WPt5Cu4 (P4/mmm)

The starting structure is a calculated one from the Alexandria database (agm006111579).

How was it computed?
r2SCAN: meta-GGA DFT (our DFT code), gave the structure
HSE06: hybrid DFT (our DFT code), at the r2SCAN geometry
PBEsol: plane-wave DFT (our DFT code), relaxed for itself
PET-OMat-S: machine-learned potential, relaxed for itself

Computing times, on virtual CPUs of a shared AMD EPYC server
Method | k-points | One run
r2SCAN (our DFT code) | 12×12×2 | 75 s on 1 CPU
r2SCAN (VASP) | 12×12×2 | not given
PBEsol (our DFT code) | 12×12×2 | 50 s on 1 CPU
HSE06 (our DFT code) | 11×11×2 | 32 s on 8 CPUs
HISS (our DFT code) | 11×11×2 | 34 s on 8 CPUs
PET-OMat-S | n/a | under 1 s on 1 CPU
One run is the wall time to compute the 10-atom cell from scratch, at fixed geometry with those k-points, plus any analysis of its bands, orbitals and charges, which differs between methods.

HSE06 tends to make a metal's bands too wide and its moments too large, so a GGA is often nearer to measurement. The density of states is a broadened average over interpolated bands, and can be 20% or more from the value at the Fermi level itself.

What does the calculation predict?
Property | Method and value
Formation energy (eV/atom) | r2SCAN gives −0.198, PBEsol gives −0.180, PET-OMat-S gives −0.181
Volume per atom (Å³) | r2SCAN gives 13.83, PBEsol gives 13.63, PET-OMat-S gives 14.17
Bulk modulus (GPa) | PBEsol gives 237, PET-OMat-S gives 196
Density of states at E_F (states/eV per atom) | r2SCAN gives 0.68, HSE06 gives 0.41, PBEsol gives 0.76
Shear modulus (GPa) | PBEsol gives 90, PET-OMat-S gives 70
Debye temperature from elasticity (K) | PBEsol gives 320, PET-OMat-S gives 284

It has no band gap in r2SCAN, and the states at the Fermi level are mainly Pt d and Cu d. It has none in HSE06 or HISS either.

What is known of its stability?
At 0 K, PBEsol finds no imaginary vibration at the zone centre.

Where are the atoms?
data_WPt5Cu4
_symmetry_space_group_name_H-M 'P4/mmm'
_symmetry_Int_Tables_number 123
_cell_length_a 2.772
_cell_length_b 2.772
_cell_length_c 18.007
_cell_angle_alpha 90
_cell_angle_beta 90
_cell_angle_gamma 90
loop_
_atom_site_label
_atom_site_fract_x
_atom_site_fract_y
_atom_site_fract_z
Cu1 0 0 0.2084
Cu2 0 0 0.4025
W1 0 0 0
Pt1 0.5 0.5 0.5
Pt2 0.5 0.5 0.1058
Pt3 0.5 0.5 0.3045